Relaxed structures: PtAl8

In PtAl8, one Pt atom in 8 was replaced by Ni or Ir. All runs used one cell of 72 atoms, in which the atoms and the lattice relaxed.

PtAl8 (I4/mmm), relaxed in r2SCAN+rVV10:
{"group": "I4/mmm", "cell": {"a": 8.394, "c": 3.94}, "sites": [["Al", "8h", 0.1623, 0.1623, 0.5], ["Al", "8i", 0, 0.3293, 0], ["Pt", "2a", 0, 0, 0]]}

Ni substituting for Pt in PtAl8 (I4/mmm), 1 in 8, relaxed in r2SCAN:
{"group": "I4/mmm", "cell": {"a": 11.873, "c": 15.766}, "sites": [["Al", "8h", 0.1618, 0.1618, 0], ["Al", "8h", 0.1657, 0.1657, 0.5], ["Al", "8i", 0, 0.3371, 0], ["Al", "8j", 0, 0.3377, 0.5], ["Al", "16m", 0.1642, 0.1642, 0.2497], ["Al", "16n", 0, 0.1602, 0.1231], ["Al", "16n", 0, 0.1624, 0.3753], ["Al", "16n", 0, 0.3373, 0.2496], ["Al", "32o", 0.1648, 0.3351, 0.1251], ["Ni", "2a", 0, 0, 0], ["Pt", "2b", 0, 0, 0.5], ["Pt", "4e", 0, 0, 0.2494], ["Pt", "8g", 0, 0.5, 0.1248]]}

Ni substituting for Pt in PtAl8 (I4/mmm), 1 in 8, relaxed in PBEsol:
{"group": "I4/mmm", "cell": {"a": 11.903, "c": 15.803}, "sites": [["Al", "8h", 0.1616, 0.1616, 0], ["Al", "8h", 0.1653, 0.1653, 0.5], ["Al", "8i", 0, 0.3377, 0], ["Al", "8j", 0, 0.3381, 0.5], ["Al", "16m", 0.1639, 0.1639, 0.2496], ["Al", "16n", 0, 0.1599, 0.1231], ["Al", "16n", 0, 0.1619, 0.3753], ["Al", "16n", 0, 0.3378, 0.2496], ["Al", "32o", 0.1645, 0.3354, 0.3749], ["Ni", "2a", 0, 0, 0], ["Pt", "2b", 0, 0, 0.5], ["Pt", "4e", 0, 0, 0.2494], ["Pt", "8g", 0, 0.5, 0.1248]]}

Ni substituting for Pt in PtAl8 (I4/mmm), 1 in 8, relaxed in r2SCAN+rVV10:
{"group": "I4/mmm", "cell": {"a": 11.858, "c": 15.739}, "sites": [["Al", "8h", 0.162, 0.162, 0], ["Al", "8h", 0.1655, 0.1655, 0.5], ["Al", "8i", 0, 0.3371, 0], ["Al", "8j", 0, 0.3377, 0.5], ["Al", "16m", 0.1642, 0.1642, 0.2496], ["Al", "16n", 0, 0.1602, 0.123], ["Al", "16n", 0, 0.1624, 0.3752], ["Al", "16n", 0, 0.3373, 0.2496], ["Al", "32o", 0.1648, 0.3351, 0.3749], ["Ni", "2a", 0, 0, 0], ["Pt", "2b", 0, 0, 0.5], ["Pt", "4e", 0, 0, 0.2495], ["Pt", "8g", 0, 0.5, 0.1248]]}

Ir substituting for Pt in PtAl8 (I4/mmm), 1 in 8, relaxed in r2SCAN:
{"group": "I4/mmm", "cell": {"a": 11.882, "c": 15.769}, "sites": [["Al", "8h", 0.163, 0.163, 0], ["Al", "8h", 0.1651, 0.1651, 0.5], ["Al", "8i", 0, 0.3381, 0], ["Al", "8j", 0, 0.3374, 0.5], ["Al", "16m", 0.1645, 0.1645, 0.25], ["Al", "16n", 0, 0.161, 0.1238], ["Al", "16n", 0, 0.1626, 0.3752], ["Al", "16n", 0, 0.3375, 0.2503], ["Al", "32o", 0.1641, 0.3347, 0.1248], ["Ir", "2a", 0, 0, 0], ["Pt", "2b", 0, 0, 0.5], ["Pt", "4e", 0, 0, 0.2506], ["Pt", "8g", 0, 0.5, 0.1251]]}

Ir substituting for Pt in PtAl8 (I4/mmm), 1 in 8, relaxed in PBEsol:
{"group": "I4/mmm", "cell": {"a": 11.909, "c": 15.808}, "sites": [["Al", "8h", 0.1627, 0.1627, 0], ["Al", "8h", 0.1647, 0.1647, 0.5], ["Al", "8i", 0, 0.3386, 0], ["Al", "8j", 0, 0.3378, 0.5], ["Al", "16m", 0.1642, 0.1642, 0.2499], ["Al", "16n", 0, 0.1606, 0.1238], ["Al", "16n", 0, 0.1621, 0.3752], ["Al", "16n", 0, 0.338, 0.2503], ["Al", "32o", 0.1638, 0.3349, 0.1248], ["Ir", "2a", 0, 0, 0], ["Pt", "2b", 0, 0, 0.5], ["Pt", "4e", 0, 0, 0.2504], ["Pt", "8g", 0, 0.5, 0.1251]]}

Ir substituting for Pt in PtAl8 (I4/mmm), 1 in 8, relaxed in r2SCAN+rVV10:
{"group": "I4/mmm", "cell": {"a": 11.864, "c": 15.745}, "sites": [["Al", "8h", 0.1631, 0.1631, 0], ["Al", "8h", 0.165, 0.165, 0.5], ["Al", "8i", 0, 0.3381, 0], ["Al", "8j", 0, 0.3374, 0.5], ["Al", "16m", 0.1645, 0.1645, 0.2499], ["Al", "16n", 0, 0.1611, 0.1238], ["Al", "16n", 0, 0.1626, 0.3752], ["Al", "16n", 0, 0.3375, 0.2503], ["Al", "32o", 0.1641, 0.3347, 0.1248], ["Ir", "2a", 0, 0, 0], ["Pt", "2b", 0, 0, 0.5], ["Pt", "4e", 0, 0, 0.2506], ["Pt", "8g", 0, 0.5, 0.1251]]}
